Relaxed structures: AgGaTe2

In AgGaTe2, one Ag atom in 8 was replaced by Mg or Pb. All runs used one cell of 32 atoms, in which the atoms and the lattice relaxed.

AgGaTe2 (P-4m2), relaxed in BEEF-vdW (VASP):
{"group": "P-4m2", "cell": {"a": 4.421, "c": 6.671}, "sites": [["Ag", "1a", 0, 0, 0], ["Ga", "1c", 0.5, 0.5, 0.5], ["Te", "2g", 0, 0.5, 0.2625]]}

Mg substituting for Ag in AgGaTe2 (P-4m2), 1 in 8, relaxed in r2SCAN (our DFT code):
{"group": "I-42m", "cell": {"a": 12.398, "c": 12.958}, "sites": [["Ag", "2b", 0, 0, 0.5], ["Ag", "4c", 0, 0.5, 0], ["Ag", "8i", 0.249, 0.249, 0.001], ["Ga", "16j", 0.0039, 0.2518, 0.2514], ["Mg", "2a", 0, 0, 0], ["Te", "8i", 0.1254, 0.1254, 0.8675], ["Te", "8i", 0.1257, 0.1257, 0.371], ["Te", "16j", 0.1239, 0.374, 0.6305]]}

Mg substituting for Ag in AgGaTe2 (P-4m2), 1 in 8, relaxed in PBEsol (our DFT code):
{"group": "I-42m", "cell": {"a": 12.365, "c": 12.696}, "sites": [["Ag", "2b", 0, 0, 0.5], ["Ag", "4c", 0, 0.5, 0], ["Ag", "8i", 0.248, 0.248, 0.0013], ["Ga", "16j", 0.004, 0.252, 0.2526], ["Mg", "2a", 0, 0, 0], ["Te", "8i", 0.1261, 0.1261, 0.8671], ["Te", "8i", 0.1262, 0.1262, 0.3745], ["Te", "16j", 0.1243, 0.3747, 0.6279]]}

Mg substituting for Ag in AgGaTe2 (P-4m2), 1 in 8, relaxed in BEEF-vdW (VASP):
{"group": "I-42m", "cell": {"a": 12.648, "c": 13.181}, "sites": [["Ag", "2b", 0, 0, 0.5], ["Ag", "4c", 0, 0.5, 0], ["Ag", "8i", 0.2491, 0.2491, 0.0011], ["Ga", "16j", 0.0043, 0.2517, 0.2508], ["Mg", "2a", 0, 0, 0], ["Te", "8i", 0.1248, 0.1248, 0.8688], ["Te", "8i", 0.1258, 0.1258, 0.3711], ["Te", "16j", 0.1235, 0.3735, 0.6302]]}

Mg substituting for Ag in AgGaTe2 (P-4m2), 1 in 8, relaxed in HSE06 (our DFT code):
{"group": "I-42m", "cell": {"a": 12.409, "c": 13.011}, "sites": [["Ag", "2b", 0, 0, 0.5], ["Ag", "4c", 0, 0.5, 0], ["Ag", "8i", 0.2493, 0.2493, 0.0008], ["Ga", "16j", 0.0038, 0.2517, 0.251], ["Mg", "2a", 0, 0, 0], ["Te", "8i", 0.1251, 0.1251, 0.8672], ["Te", "8i", 0.1256, 0.1256, 0.3696], ["Te", "16j", 0.1239, 0.3738, 0.6315]]}

Pb substituting for Ag in AgGaTe2 (P-4m2), 1 in 8, relaxed in r2SCAN (our DFT code):
{"group": "I-42m", "cell": {"a": 12.38, "c": 13.275}, "sites": [["Ag", "2b", 0, 0, 0.5], ["Ag", "4c", 0, 0.5, 0], ["Ag", "8i", 0.2473, 0.2473, 0.0034], ["Ga", "16j", 0.0028, 0.2547, 0.2587], ["Pb", "2a", 0, 0, 0], ["Te", "8i", 0.1264, 0.1264, 0.3743], ["Te", "8i", 0.1349, 0.1349, 0.8513], ["Te", "16j", 0.1206, 0.3731, 0.1295]]}

Pb substituting for Ag in AgGaTe2 (P-4m2), 1 in 8, relaxed in PBEsol (our DFT code):
{"group": "I-42m", "cell": {"a": 12.361, "c": 12.955}, "sites": [["Ag", "2b", 0, 0, 0.5], ["Ag", "4c", 0, 0.5, 0], ["Ag", "8i", 0.2473, 0.2473, 0.0041], ["Ga", "16j", 0.0032, 0.2548, 0.259], ["Pb", "2a", 0, 0, 0], ["Te", "8i", 0.1265, 0.1265, 0.3772], ["Te", "8i", 0.1362, 0.1362, 0.8524], ["Te", "16j", 0.1207, 0.3734, 0.1269]]}

Pb substituting for Ag in AgGaTe2 (P-4m2), 1 in 8, relaxed in BEEF-vdW (VASP):
{"group": "I-42m", "cell": {"a": 12.646, "c": 13.499}, "sites": [["Ag", "2b", 0, 0, 0.5], ["Ag", "4c", 0, 0.5, 0], ["Ag", "8i", 0.2483, 0.2483, 0.0046], ["Ga", "16j", 0.003, 0.2543, 0.2582], ["Pb", "2a", 0, 0, 0], ["Te", "8i", 0.1263, 0.1263, 0.3742], ["Te", "8i", 0.135, 0.135, 0.8527], ["Te", "16j", 0.1209, 0.3738, 0.1296]]}

Pb substituting for Ag in AgGaTe2 (P-4m2), 1 in 8, relaxed in HSE06 (our DFT code):
{"group": "I-42m", "cell": {"a": 12.408, "c": 13.306}, "sites": [["Ag", "2b", 0, 0, 0.5], ["Ag", "4c", 0, 0.5, 0], ["Ag", "8i", 0.2489, 0.2489, 0.0039], ["Ga", "16j", 0.0028, 0.2545, 0.2576], ["Pb", "2a", 0, 0, 0], ["Te", "8i", 0.126, 0.126, 0.372], ["Te", "8i", 0.1353, 0.1353, 0.8521], ["Te", "16j", 0.1212, 0.3738, 0.1308]]}
